Relaxed structures: GeSi7

In GeSi7, every Ge atom was replaced by C or Sn. Each began in the structure of GeSi7, and the atoms and the lattice relaxed within its symmetry.

GeSi7 (Amm2), relaxed in r2SCAN (our DFT code):
{"group": "Amm2", "cell": {"a": 3.867, "b": 7.734, "c": 10.936}, "sites": [["Ge", "2a", 0, 0, 0.625], ["Si", "2a", 0, 0, 0.125], ["Si", "2b", 0.5, 0, 0.2499], ["Si", "2b", 0.5, 0, 0.7525], ["Si", "4d", 0, 0.2473, 0.9988], ["Si", "4e", 0.5, 0.2499, 0.875]]}

GeSi7 (Amm2), relaxed in vdW-DF-cx (VASP):
{"group": "Amm2", "cell": {"a": 3.874, "b": 7.748, "c": 10.956}, "sites": [["Ge", "2a", 0, 0, 0.6249], ["Si", "2a", 0, 0, 0.125], ["Si", "2b", 0.5, 0, 0.2499], ["Si", "2b", 0.5, 0, 0.7534], ["Si", "4d", 0, 0.2465, 0.9984], ["Si", "4e", 0.5, 0.2499, 0.375]]}

CSi7 (Amm2), relaxed in r2SCAN (our DFT code):
{"group": "Amm2", "cell": {"a": 3.647, "b": 7.361, "c": 10.401}, "sites": [["C", "2a", 0, 0, 0.6231], ["Si", "2a", 0, 0, 0.1206], ["Si", "2b", 0.5, 0, 0.2497], ["Si", "2b", 0.5, 0, 0.7296], ["Si", "4d", 0, 0.2214, 0.5126], ["Si", "4e", 0.5, 0.2495, 0.3758]]}

SnSi7 (Amm2), relaxed in vdW-DF-cx (VASP):
{"group": "Amm2", "cell": {"a": 3.944, "b": 7.908, "c": 11.196}, "sites": [["Si", "2a", 0, 0, 0.1242], ["Si", "2b", 0.5, 0, 0.2491], ["Si", "2b", 0.5, 0, 0.7641], ["Si", "4d", 0, 0.2372, 0.9938], ["Si", "4e", 0.5, 0.2498, 0.3752], ["Sn", "2a", 0, 0, 0.6246]]}

SnSi7 (Amm2), held on the lattice of GeSi7, relaxed in r2SCAN (our DFT code):
{"group": "Amm2", "cell": {"a": 3.868, "b": 7.735, "c": 10.931}, "sites": [["Si", "2a", 0, 0, 0.1246], ["Si", "2b", 0.5, 0, 0.249], ["Si", "2b", 0.5, 0, 0.764], ["Si", "4d", 0, 0.2372, 0.9937], ["Si", "4e", 0.5, 0.249, 0.3753], ["Sn", "2a", 0, 0, 0.6245]]}
